Relaxed structures: PtAs2

In PtAs2, one As atom in 16 was replaced by S or Pb. All runs used one cell of 24 atoms, in which the atoms and the lattice relaxed.

S substituting for As in PtAs2 (Pa-3), 1 in 16, relaxed in r2SCAN (VASP):
{"group": "R3", "cell": {"a": 8.501, "c": 20.817}, "sites": [["As", "3a", 0, 0, 0.1914], ["As", "3a", 0, 0, 0.3085], ["As", "3a", 0, 0, 0.6938], ["As", "9b", 0.0118, 0.7567, 0.5642], ["As", "9b", 0.0126, 0.7573, 0.0636], ["As", "9b", 0.0895, 0.4107, 0.6025], ["As", "9b", 0.0902, 0.4114, 0.1028], ["Pt", "3a", 0, 0, 0.5002], ["Pt", "3a", 0, 0, 0.9997], ["Pt", "9b", 0.1668, 0.8325, 0.833], ["Pt", "9b", 0.167, 0.3344, 0.3339], ["S", "3a", 0, 0, 0.8064]]}

S substituting for As in PtAs2 (Pa-3), 1 in 16, relaxed in PBE (VASP):
{"group": "R3", "cell": {"a": 8.565, "c": 21.014}, "sites": [["As", "3a", 0, 0, 0.1912], ["As", "3a", 0, 0, 0.3088], ["As", "3a", 0, 0, 0.6936], ["As", "9b", 0.0109, 0.7563, 0.5642], ["As", "9b", 0.0117, 0.7568, 0.0635], ["As", "9b", 0.089, 0.4112, 0.6026], ["As", "9b", 0.0897, 0.4119, 0.1029], ["Pt", "3a", 0, 0, 0.5002], ["Pt", "3a", 0, 0, 0.9997], ["Pt", "9b", 0.1663, 0.8329, 0.8329], ["Pt", "9b", 0.167, 0.3344, 0.3339], ["S", "3a", 0, 0, 0.8068]]}

Pb substituting for As in PtAs2 (Pa-3), 1 in 16, relaxed in r2SCAN (VASP):
{"group": "R3", "cell": {"a": 8.613, "c": 20.787}, "sites": [["As", "3a", 0, 0, 0.1953], ["As", "3a", 0, 0, 0.311], ["As", "3a", 0, 0, 0.6835], ["As", "9b", 0.0119, 0.7572, 0.0642], ["As", "9b", 0.0124, 0.7558, 0.5633], ["As", "9b", 0.088, 0.4095, 0.6025], ["As", "9b", 0.0894, 0.4086, 0.1028], ["Pb", "3a", 0, 0, 0.8092], ["Pt", "3a", 0, 0, 0.4994], ["Pt", "3a", 0, 0, 0.9997], ["Pt", "9b", 0.0001, 0.5003, 0.9994], ["Pt", "9b", 0.1732, 0.3486, 0.835]]}

Pb substituting for As in PtAs2 (Pa-3), 1 in 16, relaxed in PBE (VASP):
{"group": "R3", "cell": {"a": 8.688, "c": 20.936}, "sites": [["As", "3a", 0, 0, 0.1952], ["As", "3a", 0, 0, 0.3117], ["As", "3a", 0, 0, 0.6826], ["As", "9b", 0.0111, 0.7569, 0.0641], ["As", "9b", 0.0117, 0.7555, 0.5632], ["As", "9b", 0.0876, 0.4099, 0.6027], ["As", "9b", 0.0891, 0.409, 0.103], ["Pb", "3a", 0, 0, 0.8092], ["Pt", "3a", 0, 0, 0.4994], ["Pt", "3a", 0, 0, 0.9997], ["Pt", "9b", 0.0001, 0.5004, 0.9995], ["Pt", "9b", 0.1733, 0.349, 0.835]]}
